Relaxed structures: VTaO4

In VTaO4, every V atom was replaced by Al, Sc or Ti. Each began in the structure of VTaO4, and the atoms and the lattice relaxed within its symmetry.

ScTaO4 (I41md), relaxed in r2SCAN (VASP):
{"group": "I4_1md", "cell": {"a": 6.742, "c": 6.305}, "sites": [["O", "8b", 0, 0.3016, 0.2623], ["O", "8b", 0, 0.3071, 0.7335], ["Sc", "4a", 0, 0, 0.7487], ["Ta", "4a", 0, 0, 0.2595]]}

TiTaO4 (I41md), spin-polarized, relaxed in r2SCAN (VASP):
{"group": "I4_1md", "cell": {"a": 6.675, "c": 6.131}, "sites": [["O", "8b", 0, 0.2962, 0.7375], ["O", "8b", 0, 0.3012, 0.2588], ["Ta", "4a", 0, 0, 0.2597], ["Ti", "4a", 0, 0, 0.7477]]}

AlTaO4 (I41md), held on the lattice of VTaO4, relaxed in r2SCAN (VASP):
{"group": "I4_1md", "cell": {"a": 6.622, "c": 6.069}, "sites": [["Al", "4a", 0, 0, 0.7537], ["O", "8b", 0, 0.3031, 0.75], ["O", "8b", 0, 0.3067, 0.2417], ["Ta", "4a", 0, 0, 0.2629]]}

AlTaO4 (I41md), held on the lattice of VTaO4, relaxed in PBEsol (VASP):
{"group": "I4_1md", "cell": {"a": 6.627, "c": 5.941}, "sites": [["Al", "4a", 0, 0, 0.7524], ["O", "8b", 0, 0.3023, 0.7513], ["O", "8b", 0, 0.3061, 0.2418], ["Ta", "4a", 0, 0, 0.2613]]}
